Relaxed structures: ZrTaCoSi2

In ZrTaCoSi2, a fraction x of the Co atoms was replaced by Ir. Every composition used one cell of 10 atoms with 2 of these sites, and the atoms and the lattice relaxed.

ZrTaCoSi2 (F222), spin-polarized, relaxed in PBEsol:
{"group": "F222", "cell": {"a": 5.326, "b": 5.329, "c": 10.934}, "sites": [["Co", "4c", 0.25, 0.25, 0.25], ["Si", "8g", 0, 0, 0.3948], ["Ta", "4d", 0.25, 0.25, 0.75], ["Zr", "4a", 0, 0, 0]]}

ZrTaCoSi2 (F222), spin-polarized, relaxed in r2SCAN (doubtful):
{"group": "F222", "cell": {"a": 5.375, "b": 5.377, "c": 10.975}, "sites": [["Co", "4d", 0.25, 0.25, 0.75], ["Si", "8g", 0, 0, 0.3948], ["Ta", "4c", 0.25, 0.25, 0.25], ["Zr", "4a", 0, 0, 0]]}

ZrTaCoSi2 (F222), spin-polarized, relaxed in HSE06 (doubtful):
{"group": "F222", "cell": {"a": 5.387, "b": 5.39, "c": 11.026}, "sites": [["Co", "4d", 0.25, 0.25, 0.75], ["Si", "8g", 0, 0, 0.3957], ["Ta", "4c", 0.25, 0.25, 0.25], ["Zr", "4a", 0, 0, 0]]}

Zr2Ta2CoIrSi4 (C222), spin-polarized, relaxed in HSE06 (doubtful):
{"group": "C222", "cell": {"a": 5.475, "b": 10.848, "c": 5.486}, "sites": [["Co", "2a", 0, 0, 0], ["Ir", "2c", 0, 0.5, 0.5], ["Si", "8l", 0.2465, 0.1447, 0.2459], ["Ta", "2b", 0, 0.5, 0], ["Ta", "2d", 0, 0, 0.5], ["Zr", "4k", 0.25, 0.25, 0.7406]]}

ZrTaIrSi2 (F222), relaxed in PBEsol:
{"group": "F222", "cell": {"a": 5.543, "b": 5.549, "c": 10.657}, "sites": [["Ir", "4c", 0.25, 0.25, 0.25], ["Si", "8g", 0, 0, 0.3942], ["Ta", "4d", 0.25, 0.25, 0.75], ["Zr", "4a", 0, 0, 0]]}
